Relaxed structures: HfTi4C2N3

One point defect at a time was put into HfTi4C2N3: N vacancy (site 1 of 3); Ti vacancy (site 1 of 4). The perfect cell has 30 atoms. Its lattice was held, and the atoms relaxed.

HfTi4C2N3 (Cm), relaxed in PBE (VASP):
{"group": "Cm", "cell": {"a": 10.223, "b": 3.082, "c": 7.54, "beta": 119.73}, "sites": [["C", "2a", 0.2001, 0, 0.2988], ["C", "2a", 0.3039, 0.5, 0.6969], ["Hf", "2a", 0.1987, 0, 0.7989], ["N", "2a", 0.0973, 0.5, 0.905], ["N", "2a", 0.4026, 0, 0.1045], ["N", "2a", 0.4967, 0.5, 0.4939], ["Ti", "2a", 0.0029, 0, 0.0041], ["Ti", "2a", 0.1013, 0.5, 0.3939], ["Ti", "2a", 0.3023, 0.5, 0.2098], ["Ti", "2a", 0.3942, 0, 0.5942]]}

A neutral N vacancy (site 1 of 3) in HfTi4C2N3 (Cm), 30-atom cell, relaxed in PBE (VASP):
29
Lattice="5.1115 -4.6236 -0.0084 5.1115 4.6236 -0.0084 -3.7283 0 6.554" pbc="T T T"
N 3.752 -3.082 0.598
N 3.763 0.001 0.619
N 3.763 3.081 0.619
Hf 2.3 1.541 1.229
Hf 2.325 -1.531 1.322
Hf 7.436 -0.01 1.313
C 5.993 -1.545 1.986
C 0.882 0.003 1.994
C 5.969 1.541 1.976
Ti 4.678 -3.082 2.646
Ti 4.704 -0.065 2.605
Ti 4.704 3.147 2.605
N 3.257 -1.529 3.309
N -1.855 -0.012 3.317
Ti 1.813 -3.082 3.97
Ti 1.782 -0.068 3.99
Ti 1.782 3.151 3.99
C 0.444 -1.546 4.58
C 5.555 0.005 4.571
C 0.463 1.541 4.588
Ti 4.195 -1.516 5.169
Ti -0.917 -0.025 5.178
Ti 4.234 1.541 5.284
N 2.773 -3.082 5.868
N 2.774 0.006 5.85
N 2.774 3.076 5.85
Ti 1.369 -1.508 6.524
Ti 1.379 1.541 6.517
Ti 1.369 4.59 6.524

A neutral Ti vacancy (site 1 of 4) in HfTi4C2N3 (Cm), 30-atom cell, relaxed in PBE (VASP):
29
Lattice="5.1115 -4.6236 -0.0084 5.1115 4.6236 -0.0084 -3.7283 0 6.554" pbc="T T T"
N 3.712 -2.996 0.64
N 3.748 0 0.617
N 3.712 2.996 0.64
Hf 2.254 -1.51 1.287
Hf 7.508 0 1.253
Hf 2.254 1.51 1.287
C 5.987 -1.538 1.962
C 5.987 1.538 1.962
C 0.87 0 2.105
Ti 4.658 -3.092 2.639
Ti 4.656 0 2.587
Ti 4.658 3.092 2.639
N 3.261 -1.532 3.306
N -1.851 0 3.318
N 3.261 1.532 3.306
Ti 1.84 -3.11 3.993
Ti 1.842 0 3.999
Ti 1.84 3.11 3.993
C 5.557 0 4.512
C 0.455 -1.555 4.604
C 0.455 1.555 4.604
Ti 4.245 -1.505 5.18
Ti -0.966 0 5.22
Ti 4.245 1.505 5.18
N 2.826 -3.003 5.817
N 2.826 3.003 5.817
N 2.793 0 5.851
Ti 1.356 -1.63 6.529
Ti 1.356 1.63 6.529
